Relaxed structures: PtTe

Biaxial strain was applied to PtTe in the (0001) plane. Positive strain is tensile. The atoms and the rest of the lattice relaxed, so that the only stress is the imposed one.

PtTe (R-3m), relaxed in optB88-vdW (CP2K):
{"group": "R-3m", "cell": {"a": 4.031, "c": 20.957}, "sites": [["Pt", "6c", 0, 0, 0.1317], ["Te", "6c", 0, 0, 0.403]]}

PtTe (R-3m), -1.6% biaxial strain in the (0001) plane, relaxed in r2SCAN+D3(BJ) (our DFT code):
{"group": "R-3m", "cell": {"a": 3.892, "c": 20.644}, "sites": [["Pt", "6c", 0, 0, 0.1298], ["Te", "6c", 0, 0, 0.4012]]}

PtTe (R-3m), -1.6% biaxial strain in the (0001) plane, relaxed in rVV10 (our DFT code):
{"group": "R-3m", "cell": {"a": 3.974, "c": 21.198}, "sites": [["Pt", "6c", 0, 0, 0.1299], ["Te", "6c", 0, 0, 0.4013]]}

PtTe (R-3m), -1.6% biaxial strain in the (0001) plane, relaxed in HSE06+D3(BJ) (our DFT code):
{"group": "R-3m", "cell": {"a": 3.863, "c": 19.517}, "sites": [["Pt", "6c", 0, 0, 0.1287], ["Te", "6c", 0, 0, 0.3977]]}

PtTe (R-3m), -1.6% biaxial strain in the (0001) plane, relaxed in optB88-vdW (CP2K):
{"group": "R-3m", "cell": {"a": 3.967, "c": 21.414}, "sites": [["Pt", "6c", 0, 0, 0.1318], ["Te", "6c", 0, 0, 0.4024]]}

PtTe (R-3m), -0.8% biaxial strain in the (0001) plane, relaxed in r2SCAN+D3(BJ) (our DFT code):
{"group": "R-3m", "cell": {"a": 3.924, "c": 20.421}, "sites": [["Pt", "6c", 0, 0, 0.1299], ["Te", "6c", 0, 0, 0.4016]]}

PtTe (R-3m), -0.8% biaxial strain in the (0001) plane, relaxed in rVV10 (our DFT code):
{"group": "R-3m", "cell": {"a": 4.006, "c": 20.97}, "sites": [["Pt", "6c", 0, 0, 0.1299], ["Te", "6c", 0, 0, 0.4016]]}

PtTe (R-3m), -0.8% biaxial strain in the (0001) plane, relaxed in HSE06+D3(BJ) (our DFT code):
{"group": "R-3m", "cell": {"a": 3.894, "c": 19.308}, "sites": [["Pt", "6c", 0, 0, 0.1288], ["Te", "6c", 0, 0, 0.3982]]}

PtTe (R-3m), -0.8% biaxial strain in the (0001) plane, relaxed in optB88-vdW (CP2K):
{"group": "R-3m", "cell": {"a": 3.999, "c": 21.185}, "sites": [["Pt", "6c", 0, 0, 0.1318], ["Te", "6c", 0, 0, 0.4028]]}

PtTe (R-3m), +0.8% biaxial strain in the (0001) plane, relaxed in r2SCAN+D3(BJ) (our DFT code):
{"group": "R-3m", "cell": {"a": 3.987, "c": 19.996}, "sites": [["Pt", "6c", 0, 0, 0.1299], ["Te", "6c", 0, 0, 0.4023]]}

PtTe (R-3m), +0.8% biaxial strain in the (0001) plane, relaxed in rVV10 (our DFT code):
{"group": "R-3m", "cell": {"a": 4.071, "c": 20.53}, "sites": [["Pt", "6c", 0, 0, 0.13], ["Te", "6c", 0, 0, 0.4023]]}

PtTe (R-3m), +0.8% biaxial strain in the (0001) plane, relaxed in HSE06+D3(BJ) (our DFT code):
{"group": "R-3m", "cell": {"a": 3.957, "c": 18.93}, "sites": [["Pt", "6c", 0, 0, 0.1291], ["Te", "6c", 0, 0, 0.3993]]}

PtTe (R-3m), +0.8% biaxial strain in the (0001) plane, relaxed in optB88-vdW (CP2K):
{"group": "R-3m", "cell": {"a": 4.063, "c": 20.745}, "sites": [["Pt", "6c", 0, 0, 0.1318], ["Te", "6c", 0, 0, 0.4033]]}

PtTe (R-3m), +1.6% biaxial strain in the (0001) plane, relaxed in r2SCAN+D3(BJ) (our DFT code):
{"group": "R-3m", "cell": {"a": 4.019, "c": 19.786}, "sites": [["Pt", "6c", 0, 0, 0.13], ["Te", "6c", 0, 0, 0.4026]]}

PtTe (R-3m), +1.6% biaxial strain in the (0001) plane, relaxed in rVV10 (our DFT code):
{"group": "R-3m", "cell": {"a": 4.103, "c": 20.32}, "sites": [["Pt", "6c", 0, 0, 0.13], ["Te", "6c", 0, 0, 0.4026]]}

PtTe (R-3m), +1.6% biaxial strain in the (0001) plane, relaxed in HSE06+D3(BJ) (our DFT code):
{"group": "R-3m", "cell": {"a": 3.988, "c": 18.762}, "sites": [["Pt", "6c", 0, 0, 0.1293], ["Te", "6c", 0, 0, 0.3999]]}

PtTe (R-3m), +1.6% biaxial strain in the (0001) plane, relaxed in optB88-vdW (CP2K):
{"group": "R-3m", "cell": {"a": 4.096, "c": 20.538}, "sites": [["Pt", "6c", 0, 0, 0.1318], ["Te", "6c", 0, 0, 0.4036]]}

PtTe (R-3m), +1.6% biaxial strain in the (0001) plane, other dimensions held, relaxed in r2SCAN+D3(BJ) (our DFT code):
{"group": "R-3m", "cell": {"a": 4.019, "c": 20.2}, "sites": [["Pt", "6c", 0, 0, 0.1304], ["Te", "6c", 0, 0, 0.404]]}

PtTe (R-3m), +1.6% biaxial strain in the (0001) plane, other dimensions held, relaxed in rVV10 (our DFT code):
{"group": "R-3m", "cell": {"a": 4.103, "c": 20.746}, "sites": [["Pt", "6c", 0, 0, 0.1304], ["Te", "6c", 0, 0, 0.4039]]}

PtTe (R-3m), +1.6% biaxial strain in the (0001) plane, other dimensions held, relaxed in HSE06+D3(BJ) (our DFT code):
{"group": "R-3m", "cell": {"a": 3.988, "c": 19.123}, "sites": [["Pt", "6c", 0, 0, 0.1296], ["Te", "6c", 0, 0, 0.4008]]}

PtTe (R-3m), +1.6% biaxial strain in the (0001) plane, other dimensions held, relaxed in optB88-vdW (CP2K):
{"group": "R-3m", "cell": {"a": 4.096, "c": 20.96}, "sites": [["Pt", "6c", 0, 0, 0.1323], ["Te", "6c", 0, 0, 0.405]]}
